Relaxed structures: K2ThPbSeS3

In K2ThPbSeS3, every K atom was replaced by Na, Rb or Cs. Each began in the structure of K2ThPbSeS3, and the atoms and the lattice relaxed within its symmetry.

K2ThPbSeS3 (Pm), relaxed in r2SCAN+SOC:
{"group": "Pm", "cell": {"a": 7.456, "b": 4.292, "c": 7.764, "beta": 108.41}, "sites": [["K", "1a", 0.0066, 0, 0.0015], ["K", "1b", 0.4943, 0.5, 0.99], ["Pb", "1a", 0.5022, 0, 0.5028], ["S", "1a", 0.2166, 0, 0.7091], ["S", "1b", 0.2428, 0.5, 0.2965], ["S", "1b", 0.7646, 0.5, 0.7126], ["Se", "1a", 0.7679, 0, 0.2808], ["Th", "1b", 0.0049, 0.5, 0.5067]]}

K2ThPbSeS3 (Pm), relaxed in HSE06:
{"group": "Pm", "cell": {"a": 7.453, "b": 4.287, "c": 7.793, "beta": 108.38}, "sites": [["K", "1a", 0.0064, 0, 0.0012], ["K", "1b", 0.4953, 0.5, 0.9905], ["Pb", "1a", 0.5015, 0, 0.5028], ["S", "1a", 0.2162, 0, 0.7074], ["S", "1b", 0.2428, 0.5, 0.299], ["S", "1b", 0.7641, 0.5, 0.71], ["Se", "1a", 0.7689, 0, 0.2823], ["Th", "1b", 0.0049, 0.5, 0.5068]]}

K2ThPbSeS3 (Pm), relaxed in r2SCANh+SOC:
{"group": "Pm", "cell": {"a": 7.447, "b": 4.286, "c": 7.761, "beta": 108.39}, "sites": [["K", "1a", 0.0065, 0, 0.0015], ["K", "1b", 0.4943, 0.5, 0.99], ["Pb", "1a", 0.5024, 0, 0.5026], ["S", "1a", 0.2167, 0, 0.709], ["S", "1b", 0.2431, 0.5, 0.2969], ["S", "1b", 0.7644, 0.5, 0.7123], ["Se", "1a", 0.7677, 0, 0.2809], ["Th", "1b", 0.0049, 0.5, 0.5068]]}

Na2ThPbSeS3 (Pm), relaxed in PBEsol:
{"group": "Pm", "cell": {"a": 7.032, "b": 4.181, "c": 7.285, "beta": 109.86}, "sites": [["Na", "1a", 0.0002, 0, 0.0076], ["Na", "1b", 0.995, 0.5, 0.4902], ["Pb", "1a", 0.5053, 0, 0.5034], ["S", "1a", 0.7336, 0, 0.2281], ["S", "1b", 0.2714, 0.5, 0.237], ["S", "1b", 0.7357, 0.5, 0.7702], ["Se", "1a", 0.2529, 0, 0.7584], ["Th", "1b", 0.5058, 0.5, 0.0051]]}

Na2ThPbSeS3 (Pm), relaxed in r2SCAN+SOC:
{"group": "Pm", "cell": {"a": 7.105, "b": 4.213, "c": 7.34, "beta": 109.81}, "sites": [["Na", "1a", 0.0001, 0, 0.0071], ["Na", "1b", 0.9957, 0.5, 0.4896], ["Pb", "1a", 0.5046, 0, 0.5046], ["S", "1a", 0.7356, 0, 0.228], ["S", "1b", 0.2699, 0.5, 0.2357], ["S", "1b", 0.7363, 0.5, 0.7714], ["Se", "1a", 0.2518, 0, 0.758], ["Th", "1b", 0.506, 0.5, 0.0056]]}

Na2ThPbSeS3 (Pm), relaxed in HSE06:
{"group": "Pm", "cell": {"a": 7.132, "b": 4.209, "c": 7.341, "beta": 109.79}, "sites": [["Na", "1a", 0.9996, 0, 0.0068], ["Na", "1b", 0.9975, 0.5, 0.4893], ["Pb", "1a", 0.5049, 0, 0.5042], ["S", "1a", 0.7329, 0, 0.2273], ["S", "1b", 0.2728, 0.5, 0.2365], ["S", "1b", 0.7331, 0.5, 0.7714], ["Se", "1a", 0.2536, 0, 0.7589], ["Th", "1b", 0.5057, 0.5, 0.0056]]}

Na2ThPbSeS3 (Pm), relaxed in r2SCANh+SOC:
{"group": "Pm", "cell": {"a": 7.101, "b": 4.207, "c": 7.332, "beta": 109.79}, "sites": [["Na", "1a", 0.0001, 0, 0.0071], ["Na", "1b", 0.9959, 0.5, 0.4895], ["Pb", "1a", 0.5045, 0, 0.5048], ["S", "1a", 0.7354, 0, 0.228], ["S", "1b", 0.2703, 0.5, 0.2361], ["S", "1b", 0.7359, 0.5, 0.7712], ["Se", "1a", 0.2519, 0, 0.7578], ["Th", "1b", 0.5059, 0.5, 0.0056]]}

Rb2ThPbSeS3 (Pm), relaxed in PBEsol:
{"group": "Pm", "cell": {"a": 7.423, "b": 4.278, "c": 7.975, "beta": 107.91}, "sites": [["Pb", "1a", 0.501, 0, 0.5035], ["Rb", "1a", 0.0074, 0, 0.0017], ["Rb", "1b", 0.4946, 0.5, 0.9901], ["S", "1a", 0.2129, 0, 0.6979], ["S", "1b", 0.2463, 0.5, 0.3065], ["S", "1b", 0.7612, 0.5, 0.7028], ["Se", "1a", 0.7719, 0, 0.2914], ["Th", "1b", 0.0046, 0.5, 0.5062]]}

Rb2ThPbSeS3 (Pm), relaxed in r2SCAN+SOC:
{"group": "Pm", "cell": {"a": 7.502, "b": 4.322, "c": 8.085, "beta": 107.82}, "sites": [["Pb", "1a", 0.5019, 0, 0.5027], ["Rb", "1a", 0.0076, 0, 0.0021], ["Rb", "1b", 0.4942, 0.5, 0.9893], ["S", "1a", 0.2118, 0, 0.6978], ["S", "1b", 0.2461, 0.5, 0.3074], ["S", "1b", 0.7623, 0.5, 0.7026], ["Se", "1a", 0.7714, 0, 0.2917], ["Th", "1b", 0.0046, 0.5, 0.5064]]}

Rb2ThPbSeS3 (Pm), relaxed in HSE06:
{"group": "Pm", "cell": {"a": 7.498, "b": 4.318, "c": 8.096, "beta": 107.84}, "sites": [["Pb", "1a", 0.5011, 0, 0.5025], ["Rb", "1a", 0.0072, 0, 0.0018], ["Rb", "1b", 0.4955, 0.5, 0.9899], ["S", "1a", 0.2117, 0, 0.6969], ["S", "1b", 0.2457, 0.5, 0.3091], ["S", "1b", 0.7619, 0.5, 0.7006], ["Se", "1a", 0.7722, 0, 0.2926], ["Th", "1b", 0.0046, 0.5, 0.5066]]}

Rb2ThPbSeS3 (Pm), relaxed in r2SCANh+SOC:
{"group": "Pm", "cell": {"a": 7.492, "b": 4.315, "c": 8.081, "beta": 107.79}, "sites": [["Pb", "1a", 0.502, 0, 0.5025], ["Rb", "1a", 0.0076, 0, 0.0021], ["Rb", "1b", 0.4942, 0.5, 0.9893], ["S", "1a", 0.2119, 0, 0.6979], ["S", "1b", 0.2465, 0.5, 0.3077], ["S", "1b", 0.7621, 0.5, 0.7024], ["Se", "1a", 0.7711, 0, 0.2917], ["Th", "1b", 0.0046, 0.5, 0.5065]]}

Cs2ThPbSeS3 (Pm), relaxed in PBEsol:
{"group": "Pm", "cell": {"a": 7.451, "b": 4.3, "c": 8.339, "beta": 107.24}, "sites": [["Cs", "1a", 0.0094, 0, 0.0024], ["Cs", "1b", 0.4944, 0.5, 0.9896], ["Pb", "1a", 0.5005, 0, 0.5034], ["S", "1a", 0.208, 0, 0.6868], ["S", "1b", 0.2492, 0.5, 0.317], ["S", "1b", 0.759, 0.5, 0.6933], ["Se", "1a", 0.7753, 0, 0.3018], ["Th", "1b", 0.0041, 0.5, 0.5057]]}

Cs2ThPbSeS3 (Pm), relaxed in r2SCAN+SOC:
{"group": "Pm", "cell": {"a": 7.537, "b": 4.346, "c": 8.489, "beta": 107.1}, "sites": [["Cs", "1a", 0.0097, 0, 0.0028], ["Cs", "1b", 0.4944, 0.5, 0.9886], ["Pb", "1a", 0.5012, 0, 0.5025], ["S", "1a", 0.2065, 0, 0.6858], ["S", "1b", 0.2494, 0.5, 0.3192], ["S", "1b", 0.7598, 0.5, 0.692], ["Se", "1a", 0.775, 0, 0.3031], ["Th", "1b", 0.0039, 0.5, 0.506]]}

Cs2ThPbSeS3 (Pm), relaxed in HSE06:
{"group": "Pm", "cell": {"a": 7.539, "b": 4.345, "c": 8.47, "beta": 107.2}, "sites": [["Cs", "1a", 0.0091, 0, 0.0026], ["Cs", "1b", 0.4958, 0.5, 0.9892], ["Pb", "1a", 0.5005, 0, 0.5023], ["S", "1a", 0.2066, 0, 0.6856], ["S", "1b", 0.2487, 0.5, 0.32], ["S", "1b", 0.7596, 0.5, 0.6908], ["Se", "1a", 0.7757, 0, 0.3033], ["Th", "1b", 0.004, 0.5, 0.5063]]}

Cs2ThPbSeS3 (Pm), relaxed in r2SCANh+SOC:
{"group": "Pm", "cell": {"a": 7.527, "b": 4.339, "c": 8.483, "beta": 107.08}, "sites": [["Cs", "1a", 0.0096, 0, 0.0028], ["Cs", "1b", 0.4944, 0.5, 0.9886], ["Pb", "1a", 0.5013, 0, 0.5023], ["S", "1a", 0.2066, 0, 0.6859], ["S", "1b", 0.2498, 0.5, 0.3193], ["S", "1b", 0.7596, 0.5, 0.6919], ["Se", "1a", 0.7747, 0, 0.303], ["Th", "1b", 0.0039, 0.5, 0.5061]]}

Rb2ThPbSeS3 (Pm), held on the lattice of K2ThPbSeS3, relaxed in r2SCAN:
{"group": "Pm", "cell": {"a": 7.458, "b": 4.296, "c": 7.764, "beta": 108.44}, "sites": [["Pb", "1a", 0.5023, 0, 0.5052], ["Rb", "1a", 0.0093, 0, 0.0027], ["Rb", "1b", 0.4914, 0.5, 0.9893], ["S", "1a", 0.2148, 0, 0.7011], ["S", "1b", 0.2484, 0.5, 0.3035], ["S", "1b", 0.7621, 0.5, 0.7075], ["Se", "1a", 0.768, 0, 0.2858], ["Th", "1b", 0.0037, 0.5, 0.5049]]}

Rb2ThPbSeS3 (Pm), held on the lattice of K2ThPbSeS3, relaxed in PBEsol:
{"group": "Pm", "cell": {"a": 7.382, "b": 4.249, "c": 7.678, "beta": 108.46}, "sites": [["Pb", "1a", 0.5019, 0, 0.5054], ["Rb", "1a", 0.009, 0, 0.0024], ["Rb", "1b", 0.4918, 0.5, 0.9895], ["S", "1a", 0.2153, 0, 0.7012], ["S", "1b", 0.2483, 0.5, 0.3027], ["S", "1b", 0.7614, 0.5, 0.7078], ["Se", "1a", 0.7683, 0, 0.2859], ["Th", "1b", 0.004, 0.5, 0.5051]]}

Rb2ThPbSeS3 (Pm), held on the lattice of K2ThPbSeS3, relaxed in r2SCAN+SOC:
{"group": "Pm", "cell": {"a": 7.456, "b": 4.292, "c": 7.764, "beta": 108.41}, "sites": [["Pb", "1a", 0.5028, 0, 0.5049], ["Rb", "1a", 0.0093, 0, 0.0029], ["Rb", "1b", 0.4913, 0.5, 0.9887], ["S", "1a", 0.2143, 0, 0.7012], ["S", "1b", 0.2484, 0.5, 0.3035], ["S", "1b", 0.7625, 0.5, 0.7078], ["Se", "1a", 0.7676, 0, 0.2858], ["Th", "1b", 0.0038, 0.5, 0.5051]]}

Rb2ThPbSeS3 (Pm), held on the lattice of K2ThPbSeS3, relaxed in HSE06:
{"group": "Pm", "cell": {"a": 7.453, "b": 4.287, "c": 7.793, "beta": 108.38}, "sites": [["Pb", "1a", 0.502, 0, 0.5044], ["Rb", "1a", 0.0085, 0, 0.0023], ["Rb", "1b", 0.4925, 0.5, 0.9897], ["S", "1a", 0.2144, 0, 0.7006], ["S", "1b", 0.2476, 0.5, 0.3049], ["S", "1b", 0.762, 0.5, 0.7054], ["Se", "1a", 0.7689, 0, 0.2872], ["Th", "1b", 0.0042, 0.5, 0.5056]]}

Rb2ThPbSeS3 (Pm), held on the lattice of K2ThPbSeS3, relaxed in r2SCANh+SOC:
{"group": "Pm", "cell": {"a": 7.447, "b": 4.286, "c": 7.761, "beta": 108.38}, "sites": [["Pb", "1a", 0.5029, 0, 0.5048], ["Rb", "1a", 0.0092, 0, 0.0029], ["Rb", "1b", 0.4913, 0.5, 0.9887], ["S", "1a", 0.2144, 0, 0.7012], ["S", "1b", 0.2487, 0.5, 0.3038], ["S", "1b", 0.7623, 0.5, 0.7076], ["Se", "1a", 0.7673, 0, 0.2858], ["Th", "1b", 0.0038, 0.5, 0.5052]]}
